Relaxed structures: Ga5N2P2As

The P and As atoms of Ga5N2P2As were arranged in different patterns on the sites that they share. All patterns used one cell of 20 atoms with 6 of these sites, and the atoms and the lattice relaxed.

Ga5N2P2As (C2), Imm2 order, relaxed in r2SCAN (VASP):
{"group": "C2", "cell": {"a": 5.164, "b": 24.965, "c": 3.653, "beta": 134.98}, "sites": [["As", "2b", 0, 0.9351, 0.5], ["Ga", "2a", 0, 0.2227, 0], ["Ga", "2a", 0, 0.3742, 0], ["Ga", "2a", 0, 0.6093, 0], ["Ga", "2a", 0, 0.7983, 0], ["Ga", "2a", 0, 0.9956, 0], ["N", "2b", 0, 0.3344, 0.5], ["N", "2b", 0, 0.7622, 0.5], ["P", "2b", 0, 0.1659, 0.5], ["P", "2b", 0, 0.5524, 0.5]]}

Ga5N2P2As (started in C2), Imm2 order, relaxed in PBEsol (VASP) (doubtful: it relaxed to a cell whose proportions differ from the given one's by over 8%):
{"group": "Imm2", "cell": {"a": 3.644, "b": 3.645, "c": 24.917}, "sites": [["As", "2b", 0, 0.5, 0.4349], ["Ga", "2a", 0, 0, 0.223], ["Ga", "2a", 0, 0, 0.3737], ["Ga", "2a", 0, 0, 0.6095], ["Ga", "2a", 0, 0, 0.7983], ["Ga", "2a", 0, 0, 0.9956], ["N", "2b", 0, 0.5, 0.2624], ["N", "2b", 0, 0.5, 0.8342], ["P", "2b", 0, 0.5, 0.0525], ["P", "2b", 0, 0.5, 0.6661]]}

Ga5N2P2As (C2), C2 order, relaxed in PBEsol (VASP) (doubtful: it relaxed to a cell whose proportions differ from the given one's by over 8%):
{"group": "C2", "cell": {"a": 5.155, "b": 24.902, "c": 5.155, "beta": 90.0}, "sites": [["As", "2a", 0, 0.2994, 0], ["As", "2a", 0, 0.6826, 0], ["Ga", "4c", 0.2423, 0.8586, 0.2535], ["Ga", "4c", 0.245, 0.1228, 0.7482], ["Ga", "4c", 0.2481, 0.4721, 0.2495], ["Ga", "4c", 0.2487, 0.2405, 0.2639], ["Ga", "4c", 0.249, 0.5474, 0.7506], ["N", "2a", 0, 0.0831, 0], ["N", "2a", 0, 0.5115, 0], ["N", "2b", 0, 0.0115, 0.5], ["N", "2b", 0, 0.5836, 0.5], ["P", "2a", 0, 0.9156, 0], ["P", "2b", 0, 0.1813, 0.5], ["P", "2b", 0, 0.4146, 0.5], ["P", "2b", 0, 0.7996, 0.5]]}

Ga5N2P2As (C2221), relaxed in PBEsol (VASP) (doubtful: it relaxed to a cell whose proportions differ from the given one's by over 8%):
{"group": "C222_1", "cell": {"a": 5.154, "b": 24.903, "c": 5.154}, "sites": [["As", "4b", 0, 0.1355, 0.75], ["Ga", "4a", 0.2481, 0, 0.5], ["Ga", "8c", 0.2409, 0.3069, 0.9904], ["Ga", "8c", 0.2468, 0.4247, 0.5025], ["N", "4b", 0, 0.0361, 0.25], ["N", "4b", 0, 0.4643, 0.25], ["P", "4b", 0, 0.2501, 0.25], ["P", "4b", 0, 0.3666, 0.75]]}

Ga5N2P2As (F222), relaxed in r2SCAN (VASP):
{"group": "F222", "cell": {"a": 5.166, "b": 5.169, "c": 24.947}, "sites": [["As", "4c", 0.25, 0.25, 0.25], ["Ga", "4b", 0, 0, 0.5], ["Ga", "8g", 0, 0, 0.0757], ["Ga", "8g", 0, 0, 0.3109], ["N", "8h", 0.25, 0.25, 0.0361], ["P", "8h", 0.25, 0.25, 0.6326]]}

Ga5N2P2As (started in F222), relaxed in PBEsol (VASP) (doubtful: it relaxed to a cell whose proportions differ from the given one's by over 8%):
{"group": "I-4m2", "cell": {"a": 3.645, "c": 24.903}, "sites": [["As", "2a", 0, 0, 0], ["Ga", "2c", 0, 0.5, 0.25], ["Ga", "4f", 0, 0.5, 0.0612], ["Ga", "4f", 0, 0.5, 0.6747], ["N", "4e", 0, 0, 0.214], ["P", "4e", 0, 0, 0.3823]]}
